Cd6Te2S3Se (Cm)

Cd6Te2S3Se was built from Cd6S5Se (Cm; itself made from CdS by substitution) by replacing 40% of the S by Te in an ordered pattern.

Method
The geometry is from PBEsol (VASP, 450 eV cutoff) under symmetry constraints. Single-point runs followed with the hybrid HSE06@PBE (GPAW). Values from the machine-learned potential PET-OMat-S follow a separate relaxation.

Computing times, on virtual CPUs of a shared server
Method | k-points | One run
PBEsol (VASP) | 6×6×3 | not given
HSE06@PBE (GPAW) | 4×4×2 | 9.1 min on 8 CPUs
PET-OMat-S | n/a | under 1 s on 1 CPU
One run is the wall time to compute the 12-atom cell from scratch, at fixed geometry with those k-points, plus any analysis of its bands, orbitals and charges, which differs between methods.

Spin-orbit coupling is left out of the properties listed below, though the crystal holds Te. The formation energy's elemental references include the S8 molecule.

Properties
Band gap (eV): PBEsol gives 0.51, HSE06@PBE gives 1.35
Formation energy (eV/atom): PBEsol gives −0.505, PET-OMat-S gives −0.559
Volume per atom (Å³): PBEsol gives 28.26, PET-OMat-S gives 29.92
Bulk modulus (GPa): PET-OMat-S gives 44
Harmonic-mean electron mass (m_e): PBEsol gives 0.075
Harmonic-mean hole mass (m_e): PBEsol gives 0.20

In PBEsol the gap is direct; the conduction edge is mainly Cd s and S s.

Stability
At 0 K, PET-OMat-S finds no imaginary vibration in a supercell of 24 atoms. Its PBEsol energy of mixing from Cd6S5Se and Cd6Te5Se in the Cm structure is +19 meV/atom.

Structure
The crystal is monoclinic (Cm). Its primitive cell in fractional coordinates:
a, b, c = 4.315, 8.259, 10.231 Å; α, β, γ = 104.94°, 90°, 105.14°
S 0.2695 0.539 0.4018
S 0.9797 0.9595 0.3506
S 0.9243 0.8486 0.7307
Te 0.6527 0.3055 0.6738
Te 0.5951 0.1903 0.0771
Se 0.3258 0.6516 0.0166
Cd 0.3921 0.7842 0.2815
Cd 0.112 0.224 0.2536
Cd 0.041 0.0819 0.6058
Cd 0.7845 0.569 0.5396
Cd 0.7298 0.4597 0.9528
Cd 0.4394 0.8789 0.87